Relaxed structures: W2SSe3

In W2SSe3, one Se atom in 12 (site 2 of 3) was replaced by N, P or As. All runs used one cell of 24 atoms, in which the atoms and the lattice relaxed.

N substituting for Se (site 2 of 3) in W2SSe3 (P3m1), 1 in 12, relaxed in rev-vdW-DF2 (VASP):
{"group": "P3m1", "cell": {"a": 6.493, "c": 12.884}, "sites": [["N", "1a", 0, 0, 0.6754], ["S", "1a", 0, 0, 0.886], ["S", "3d", 0.0027, 0.5014, 0.8689], ["Se", "1c", "2/3", "1/3", 0.1141], ["Se", "1c", "2/3", "1/3", 0.3795], ["Se", "3d", 0.0019, 0.501, 0.62], ["Se", "3d", 0.166, 0.332, 0.3794], ["Se", "3d", 0.1672, 0.3345, 0.1142], ["W", "1a", 0, 0, 0.2461], ["W", "1c", "2/3", "1/3", 0.7517], ["W", "3d", 0.1559, 0.3117, 0.7528], ["W", "3d", 0.5, 0.0001, 0.2471]]}

P substituting for Se (site 2 of 3) in W2SSe3 (P3m1), 1 in 12, relaxed in rev-vdW-DF2 (VASP):
{"group": "P3m1", "cell": {"a": 6.548, "c": 12.706}, "sites": [["P", "1a", 0, 0, 0.6316], ["S", "1a", 0, 0, 0.8776], ["S", "3d", 0.5012, 0.0024, 0.8738], ["Se", "1c", "2/3", "1/3", 0.1155], ["Se", "1c", "2/3", "1/3", 0.3819], ["Se", "3d", 0.001, 0.5005, 0.6214], ["Se", "3d", 0.1659, 0.3318, 0.3824], ["Se", "3d", 0.1669, 0.3338, 0.1151], ["W", "1a", 0, 0, 0.2484], ["W", "1c", "2/3", "1/3", 0.7545], ["W", "3d", 0.0005, 0.5003, 0.249], ["W", "3d", 0.1642, 0.3284, 0.7551]]}

As substituting for Se (site 2 of 3) in W2SSe3 (P3m1), 1 in 12, relaxed in rev-vdW-DF2 (VASP):
{"group": "P3m1", "cell": {"a": 6.562, "c": 12.738}, "sites": [["As", "1a", 0, 0, 0.6219], ["S", "1a", 0, 0, 0.8772], ["S", "3d", 0.5012, 0.0024, 0.876], ["Se", "1c", "2/3", "1/3", 0.1144], ["Se", "1c", "2/3", "1/3", 0.38], ["Se", "3d", 0.0008, 0.5004, 0.6246], ["Se", "3d", 0.1664, 0.3327, 0.3803], ["Se", "3d", 0.1667, 0.3334, 0.1142], ["W", "1a", 0, 0, 0.2471], ["W", "1c", "2/3", "1/3", 0.7575], ["W", "3d", 0.0003, 0.5001, 0.2472], ["W", "3d", 0.1657, 0.3313, 0.7583]]}
